Monoclinic La4PdIrSn8 from first principles

This crystal was derived from La2CuSn4 (Amm2) by replacing 50% of the Cu by Pd in an ordered pattern, then replacing Cu by Ag, then replacing Ag by Ir.

We optimised the atoms and lattice with plane-wave r2SCAN in VASP, keeping the symmetry. We then ran BEEF-vdW (VASP) on the result. For comparison we relaxed it with PBEsol (VASP) and the machine-learned potential PET-OMat-S.

Computing times, on virtual CPUs of a shared Intel Xeon server
Method | k-points | One run
r2SCAN (VASP) | 5×5×3 | not given
r2SCAN (GPAW) | 5×5×3 | 65 min on 8 CPUs
PBEsol (VASP) | 5×5×3 | not given
BEEF-vdW (VASP) | 5×5×3 | not given
PET-OMat-S | n/a | under 1 s on 1 CPU
One run is the wall time to compute the 14-atom cell from scratch, at fixed geometry with those k-points, plus any analysis of its bands, orbitals and charges, which differs between methods.

BEEF-vdW is a GGA with nonlocal correlation for dispersion forces, fitted with surface chemistry in mind. The density of states is a broadened average over interpolated bands, and can be 20% or more from the value at the Fermi level itself.

The crystal is monoclinic (Cm). Its primitive cell in extended XYZ format, in Å:
14
Lattice="4.5728 4.5913 -0.0001 -4.5728 4.5913 -0.0001 0 -2.2957 9.1061" pbc="T T T"
Pd 0 0.009 3.929
Ir 0 4.593 3.837
Sn 0 6.905 2.521
Sn 0 2.283 2.507
Sn 0 -0.014 6.524
Sn 0 4.605 6.428
Sn 2.265 4.59 8.29
Sn -2.265 4.59 8.29
Sn 2.3 4.589 2.524
Sn -2.3 4.589 2.524
La 0 0.008 0.11
La 0 4.579 0.103
La 2.277 2.293 5.282
La -2.277 2.293 5.282

At 0 K, PET-OMat-S finds no imaginary vibration in a supercell of 56 atoms.

Method | Formation energy (eV/atom) | Volume per atom (Å³) | Bulk modulus (GPa) | Density of states within 0.4 eV of E_F (states/eV per atom)
r2SCAN | −0.779 | 27.31 | n/a | 0.45
PBEsol | −0.752 | 26.21 | n/a | 0.50
PET-OMat-S | −0.716 | 27.33 | 61 | n/a
BEEF-vdW | n/a | n/a | n/a | 0.53

It has no band gap in r2SCAN.